MgCoCrO4 (Pnma)

The starting structure is that of CaCr2O4 (Pnma), with the Cr on one of its sites replaced by Co, and Ca replaced by Mg.

Method
VASP relaxed the atoms and the lattice in PBE+U, with PBE PAW potentials (O, Mg, Cr_pv, Co), a 520 eV cutoff, Gaussian smearing of 0.05 eV, U = 3.7 eV on Cr d, U = 3.32 eV on Co d and 3×8×2 k-points along the computed cell's own vectors. r2SCAN was run once at that geometry, with no U, from the same starting spins. Its potential for Cr has the 3p shell in the core. The spins are collinear and spin–orbit coupling is left out, so no moment has an orbital part. An atom's moment is the part within a sphere round it, so the atoms' moments needn't add up to the cell's. In a test, such moments on V to Ni lay typically 0.2 to 0.4 μB from measured ordered moments. In a test, a search of spin orders like the one below ended with antiparallel spins for three in four known antiferromagnets, and with parallel ones for seven in eight ferromagnets.

Computing times, on virtual CPUs of a shared server
Method | k-points | Work | Runs | Total CPU time
PBE+U (VASP) | 3×8×2 | 1 cell of 28 atoms, relaxed | 16 | 11 h
r2SCAN (VASP) | 3×8×2 | 1 cell of 28 atoms, fixed geometry | 1 | 63 min
A total includes any relaxation, mostly from another method's geometry, and further runs for band edges, spin states, other properties or references, whose cells and meshes can differ.

The PBE+U formation energy is against the pure elements, each relaxed by the same method but with no U on Cr or Co. It includes the fitted corrections of Wang et al. (2021) that the Materials Project uses: −0.687 eV for each O, −1.999 eV for each Cr and −1.638 eV for each Co. In a test on known compounds, such values lay typically 0.05 eV per atom from measured enthalpies, and over 0.18 in one case of ten. It doesn't show whether the crystal is stable against other compounds.

Structure
The crystal is orthorhombic, Pnma (No. 62), with a = 8.716 Å, b = 2.878 Å, c = 10.347 Å. These and the sites are of the conventional cell, and the computed one has 28 atoms.

Element | Site | Position | Spin moment in PBE+U (μB) | Spin moment in r2SCAN (μB)
O | 4c | 0.2138, 3/4, 0.3217 | −0.02 | 0.00
O | 4c | 0.1202, 3/4, 0.0258 | 0.00 | 0.00
O | 4c | 0.4831, 1/4, 0.2953 | −0.01 | 0.00
O | 4c | 0.0925, 1/4, 0.5773 | −0.03 | 0.00
Mg | 4c | 0.2365, 1/4, 0.1537 | 0.00 | 0.00
Cr | 4c | 0.0642, 1/4, 0.3814 | 2.93 | 2.86
Co | 4c | 0.0800, 1/4, 0.9013 | 0.04 | 0.05

Results
Property | Method and value
Net spin moment of the 28-atom cell | PBE+U gives 12.00 μB, r2SCAN gives 12.00 μB
Formation energy | PBE+U gives −2.140 eV/atom
Volume | PBE+U gives 9.27 Å³ per atom

In PBE+U the state given has parallel spins, and a gap at the computed k-points. Its spins started with sizes of 4 μB on Cr and 0.6 μB on Co. The crystal was first relaxed from a start with parallel spins, and two other patterns of signs were then tried at that geometry. The first state is the one given. The nearest other had antiparallel spins that cancel, and lay within 1 meV per atom of Cr of it, above or below. So small a difference leaves the true order open. The same was done from high starting moments on Co, which ended 63 meV per atom higher, with up to 3.1 μB on Co. The relaxation kept the symmetry of the atoms and their starting spins. Any distortions of under 0.02 Å were then averaged out.